Relaxed structures: ScPt3

In ScPt3, one Sc atom in 8 was replaced by Y or Zr. All runs used one cell of 32 atoms, in which the atoms and the lattice relaxed.

Y substituting for Sc in ScPt3 (Pm-3m), 1 in 8, relaxed in PBE (Quantum ESPRESSO):
{"group": "Pm-3m", "cell": {"a": 8.033}, "sites": [["Pt", "12i", 0, 0.2539, 0.2539], ["Pt", "12j", 0.2509, 0.2509, 0.5], ["Sc", "1b", 0.5, 0.5, 0.5], ["Sc", "3c", 0, 0.5, 0.5], ["Sc", "3d", 0, 0, 0.5], ["Y", "1a", 0, 0, 0]]}

Y substituting for Sc in ScPt3 (Pm-3m), 1 in 8, relaxed in r2SCAN (VASP):
{"group": "Pm-3m", "cell": {"a": 7.998}, "sites": [["Pt", "12i", 0, 0.2539, 0.2539], ["Pt", "12j", 0.2509, 0.2509, 0.5], ["Sc", "1b", 0.5, 0.5, 0.5], ["Sc", "3c", 0, 0.5, 0.5], ["Sc", "3d", 0, 0, 0.5], ["Y", "1a", 0, 0, 0]]}

Zr substituting for Sc in ScPt3 (Pm-3m), 1 in 8, relaxed in PBE (Quantum ESPRESSO):
{"group": "Pm-3m", "cell": {"a": 8.011}, "sites": [["Pt", "12i", 0, 0.2502, 0.2502], ["Pt", "12j", 0.2502, 0.2502, 0.5], ["Sc", "1b", 0.5, 0.5, 0.5], ["Sc", "3c", 0, 0.5, 0.5], ["Sc", "3d", 0, 0, 0.5], ["Zr", "1a", 0, 0, 0]]}

Zr substituting for Sc in ScPt3 (Pm-3m), 1 in 8, relaxed in r2SCAN (VASP):
{"group": "Pm-3m", "cell": {"a": 7.976}, "sites": [["Pt", "12i", 0, 0.2502, 0.2502], ["Pt", "12j", 0.2502, 0.2502, 0.5], ["Sc", "1b", 0.5, 0.5, 0.5], ["Sc", "3c", 0, 0.5, 0.5], ["Sc", "3d", 0, 0, 0.5], ["Zr", "1a", 0, 0, 0]]}
